Computed properties of BaInAs (P63/mmc)

This crystal was derived from SrAgAs (P63/mmc) by replacing Sr by Ba, then replacing Ag by In.

How was it computed?
The geometry is from PBEsol (GPAW, 550 eV cutoff) under symmetry constraints. Values from the machine-learned potential PET-OMAD-S follow a separate relaxation.

Computing times, on virtual CPUs of a shared server
Method | k-points | One run
PBEsol (GPAW) | 10×10×5 | 2.9 min on 2 CPUs
SCAN (VASP) | 10×10×5 | not given
PET-OMAD-S | n/a | under 1 s on 1 CPU
One run is the wall time to compute the 6-atom cell from scratch, at fixed geometry with those k-points, plus any analysis of its bands, orbitals and charges, which differs between methods.

A machine-learned potential finds that this structure, once disturbed, distorts and gains at least 95 meV per atom. The density of states is a broadened average over interpolated bands, and can be 20% or more from the value at the Fermi level itself.

Where are the atoms?
The crystal is hexagonal (P63/mmc). Its primitive cell in fractional coordinates:
a, b, c = 4.76, 4.76, 9.365 Å; α, β, γ = 90°, 90°, 120°
As 0.6667 0.3333 0.75
As 0.3333 0.6667 0.25
Ba 0 0 0.5
Ba 0 0 0
In 0.3333 0.6667 0.75
In 0.6667 0.3333 0.25

What does the calculation predict?
Property | PBEsol | PET-OMAD-S
Formation energy (eV/atom) | −0.611 | −0.625
Volume per atom (Å³) | 30.62 | 30.63
Density of states at E_F (states/eV per atom) | 0.52 | n/a

It has no band gap in PBEsol.

What is known of its stability?
At 0 K, PET-OMAD-S finds it unstable, with imaginary vibration at the zone centre (down to 53i cm⁻¹).